Relaxed structures: CoPtNi3Al3

Shear strain was applied to CoPtNi3Al3 between [001] and [010]. The strain is the decrease of the right angle between them, in hundredths of a radian. Indices refer to the conventional cell of the ordered crystal (Pm). Only the atoms relaxed in the strained cells.

CoPtNi3Al3 (Pm), +2.25% shear strain between [001] and [010], relaxed in PBEsol (VASP):
8
Lattice="3.2131 0.0362 -5.4663 -0.0311 -2.7693 0 -6.2706 -0.0707 -0.0027" pbc="T T T"
Al 1.349 -1.378 -4.678
Ni -0.607 -0.008 -4.249
Pt -2.698 -1.419 -3.413
Co 1.491 -2.749 -2.598
Al -0.484 -1.378 -2.151
Ni -2.395 -0.037 -1.186
Al -4.339 -1.433 -0.691
Ni -0.007 -2.761 -0.174

CoPtNi3Al3 (Pm), +4.5% shear strain between [001] and [010], relaxed in PBEsol (VASP):
8
Lattice="3.2131 0.0725 -5.4663 -0.0622 -2.7693 0 -6.2706 -0.1414 -0.0027" pbc="T T T"
Al 1.333 -1.373 -4.675
Ni -0.607 -0.016 -4.251
Pt -2.713 -1.453 -3.412
Co 1.459 -2.73 -2.597
Al -0.499 -1.37 -2.153
Ni -2.396 -0.074 -1.184
Al -4.355 -1.481 -0.691
Ni -0.038 -2.752 -0.176

CoPtNi3Al3 (Pm), +6.75% shear strain between [001] and [010], relaxed in PBEsol (VASP):
8
Lattice="3.2131 0.1087 -5.4663 -0.0933 -2.7693 0 -6.2706 -0.212 -0.0027" pbc="T T T"
Al 1.317 -1.368 -4.671
Ni -0.606 -0.023 -4.254
Pt -2.729 -1.488 -3.411
Co 1.427 -2.71 -2.595
Al -0.514 -1.361 -2.158
Ni -2.396 -0.112 -1.18
Al -4.37 -1.53 -0.692
Ni -0.068 -2.742 -0.179
